Relaxed structures: Mg3RhGa2

Films of Mg3RhGa2 were cut with (001) or (010) faces. Each has the bulk's composition, and bare surfaces. Indices refer to the conventional cell of the ordered crystal (Immm). The in-plane lattice was held at the bulk's, and all atoms relaxed.

Mg3RhGa2 (Immm), relaxed in PBEsol:
{"group": "Immm", "cell": {"a": 3.193, "b": 4.393, "c": 15.184}, "sites": [["Ga", "4j", 0, 0.5, 0.1281], ["Mg", "2a", 0, 0, 0], ["Mg", "4j", 0, 0.5, 0.3119], ["Rh", "2c", 0, 0, 0.5]]}

The (001) surface of Mg3RhGa2 (Immm), 7.7 Å film, relaxed in r2SCAN:
6
Lattice="4.3681 0 0 0 3.2678 0 0 0 18.8199" pbc="T T F"
Mg 2.184 0 6.711
Ga 0 1.634 7.444
Rh 0 0 9.41
Mg 2.184 1.634 9.41
Ga 0 1.634 11.376
Mg 2.184 0 12.109

The (001) surface of Mg3RhGa2 (Immm), 7.7 Å film, relaxed in PBEsol:
6
Lattice="4.3923 0 0 0 3.1937 0 0 0 18.8199" pbc="T T F"
Mg 2.196 0 6.623
Ga 0 1.597 7.432
Rh 0 0 9.41
Mg 2.196 1.597 9.41
Ga 0 1.597 11.388
Mg 2.196 0 12.197

The (010) surface of Mg3RhGa2 (Immm), 8.8 Å film, relaxed in r2SCAN:
24
Lattice="15.0071 0 0 0 3.2678 0 0 0 19.6224" pbc="T T F"
Ga 1.831 0 6.37
Ga 13.176 0 6.37
Mg 7.504 1.634 6.418
Mg 4.655 0 6.555
Mg 10.352 0 6.555
Rh 0 1.634 6.766
Rh 7.504 0 8.588
Mg 2.735 1.634 8.696
Ga 5.565 1.634 8.673
Ga 9.442 1.634 8.673
Mg 12.272 1.634 8.696
Mg 0 0 8.85
Mg 7.504 1.634 10.773
Ga 1.939 0 10.95
Mg 4.769 0 10.926
Mg 10.239 0 10.926
Ga 13.068 0 10.95
Rh 0 1.634 11.034
Rh 7.504 0 12.856
Mg 2.849 1.634 13.068
Mg 12.158 1.634 13.068
Mg 0 0 13.204
Ga 5.672 1.634 13.253
Ga 9.335 1.634 13.253

The (010) surface of Mg3RhGa2 (Immm), 8.8 Å film, relaxed in PBEsol:
24
Lattice="15.1817 0 0 0 3.1937 0 0 0 19.6224" pbc="T T F"
Ga 1.856 0 6.362
Ga 13.326 0 6.362
Mg 7.591 1.597 6.36
Mg 4.7 0 6.524
Mg 10.482 0 6.524
Rh 0 1.597 6.751
Rh 7.591 0 8.537
Mg 2.801 1.597 8.686
Ga 5.628 1.597 8.676
Ga 9.554 1.597 8.676
Mg 12.381 1.597 8.686
Mg 0 0 8.86
Mg 7.591 1.597 10.763
Ga 1.963 0 10.946
Mg 4.79 0 10.937
Mg 10.392 0 10.937
Ga 13.219 0 10.946
Rh 0 1.597 11.085
Rh 7.591 0 12.872
Mg 2.891 1.597 13.098
Mg 12.291 1.597 13.098
Mg 0 0 13.263
Ga 5.735 1.597 13.261
Ga 9.446 1.597 13.261
